Relaxed structures: Nb

Films of Nb with (110) faces were cut to different thicknesses. Each has the bulk's composition, and bare surfaces. The in-plane lattice was held at the bulk's, and all atoms relaxed.

The (110) surface of Nb (Im-3m), 4.6 Å film, relaxed in PBEsol (GPAW):
2
Lattice="2.8314 0 0 -0.9438 2.6695 0 0 0 15.3158" pbc="T T F"
Nb 0.944 1.335 6.607
Nb 0 0 8.709

The (110) surface of Nb (Im-3m), 9.3 Å film, relaxed in PBEsol (GPAW):
4
Lattice="2.8314 0 0 -0.9438 2.6695 0 0 0 19.9475" pbc="T T F"
Nb 0.944 1.335 6.604
Nb 0 0 8.808
Nb 0.944 1.335 11.139
Nb 0 0 13.344

The (110) surface of Nb (Im-3m), 13.9 Å film, relaxed in PBEsol (GPAW):
6
Lattice="2.8314 0 0 -0.9438 2.6695 0 0 0 24.5792" pbc="T T F"
Nb 0.944 1.335 6.609
Nb 0 0 8.829
Nb 0.944 1.335 11.145
Nb 0 0 13.434
Nb 0.944 1.335 15.75
Nb 0 0 17.97

The (110) surface of Nb (Im-3m), 18.5 Å film, relaxed in PBEsol (GPAW):
8
Lattice="2.8314 0 0 -0.9438 2.6695 0 0 0 29.2108" pbc="T T F"
Nb 0.944 1.335 6.608
Nb 0 0 8.832
Nb 0.944 1.335 11.148
Nb 0 0 13.455
Nb 0.944 1.335 15.755
Nb 0 0 18.063
Nb 0.944 1.335 20.378
Nb 0 0 22.603
